Crystal record: Co3In2 (R-3m)

Co3In2 was built from Fe3In2 (R-3m; itself made from Fe3Sn2 by substitution) by replacing Fe by Co.

The geometry is from PBE (VASP, 500 eV cutoff) under symmetry constraints. Values from the machine-learned potential PET-OMat-S follow a separate relaxation.

Computing times, on virtual CPUs of a shared server
Method | k-points | One run
PBE (VASP) | 7×7×7 | 2.2 min on 8 CPUs
PET-OMat-S | n/a | under 1 s on 1 CPU
One run is the wall time to compute the 10-atom cell from scratch, at fixed geometry with those k-points, plus any analysis of its bands, orbitals and charges, which differs between methods.

The density of states is a broadened average over interpolated bands, and can be 20% or more from the value at the Fermi level itself. The spins were started parallel, and another order may lie lower.

Property | PBE | PET-OMat-S
Formation energy (eV/atom) | 0.102 | 0.111
Spin moment per atom (μB) | 0.75 | n/a
Volume per atom (Å³) | 15.50 | 15.45
Bulk modulus (GPa) | n/a | 99
Density of states at E_F (states/eV per atom) | 1.16 | n/a

It has no band gap in PBE, and the states at the Fermi level are mainly Co d.

At 0 K, PET-OMat-S finds no imaginary vibration in a supercell of 80 atoms. In PBE it is unstable against its elements.

data_Co3In2
_symmetry_space_group_name_H-M 'R-3m'
_symmetry_Int_Tables_number 166
_cell_length_a 5.267
_cell_length_b 5.267
_cell_length_c 19.359
_cell_angle_alpha 90
_cell_angle_beta 90
_cell_angle_gamma 120
loop_
_atom_site_label
_atom_site_fract_x
_atom_site_fract_y
_atom_site_fract_z
Co1 0.0036 0.5018 0.1175
In1 0 0 0.0965
In2 0 0 0.3337